Crystal record: TaNb3Se8 (R-3m)

This crystal was built from TaSe2 (R-3m) by replacing 75% of the Ta by Nb in an ordered pattern.

How was it computed?
r2SCAN+D3(BJ): meta-GGA DFT (our DFT code), gave the structure
HSEsol: hybrid DFT (our DFT code), at the r2SCAN+D3(BJ) geometry
rVV10: plane-wave DFT (our DFT code), relaxed for itself

Computing times, on virtual CPUs of a shared AMD EPYC server
Method | k-points | One run
r2SCAN+D3(BJ) (our DFT code) | 5×5×5 | 64 s on 1 CPU
rVV10 (our DFT code) | 5×5×5 | 43 s on 1 CPU
r2SCAN+rVV10 (VASP) | 5×5×5 | not given
HSEsol (our DFT code) | 5×5×5 | 97 s on 8 CPUs
One run is the wall time to compute the 12-atom cell from scratch, at fixed geometry with those k-points, plus any analysis of its bands, orbitals and charges, which differs between methods.

HSEsol tends to make a metal's bands too wide and its moments too large, so a GGA is often nearer to measurement. HSEsol is HSE06's screened hybrid on PBEsol in place of PBE. The density of states is a broadened average over interpolated bands, and can be 20% or more from the value at the Fermi level itself.

What does the calculation predict?
Method | Volume per atom (Å³) | Bulk modulus (GPa) | Density of states within 0.4 eV of E_F (states/eV per atom) | Shear modulus (GPa)
r2SCAN+D3(BJ) | 22.41 | n/a | 0.52 | n/a
HSEsol | n/a | n/a | 0.45 | n/a
rVV10 | 23.15 | 40 | 0.56 | 19

It has no band gap in r2SCAN+D3(BJ), and the states at the Fermi level are mainly Nb d and Se p. It has none in HSEsol either.

What is known of its stability?
At 0 K, r2SCAN+D3(BJ) finds no imaginary vibration at the zone centre.

Where are the atoms?
The crystal is trigonal (R-3m). Its primitive cell in extended XYZ format, in Å:
12
Lattice="6.9587 0 0 3.4793 -6.0264 0 -3.4793 2.0088 -6.4135" pbc="T T T"
Se 6.949 -4.012 -1.644
Se 5.219 -1.016 -1.644
Se 3.49 -4.012 -1.644
Se 1.74 -1.004 -1.65
Se 0.01 -0.006 -4.769
Se 1.74 -3.001 -4.769
Se 3.469 -0.006 -4.769
Se 5.219 -3.013 -4.764
Nb 0 0 0
Nb 1.74 -3.013 0
Nb 3.479 0 0
Ta 5.219 -3.013 0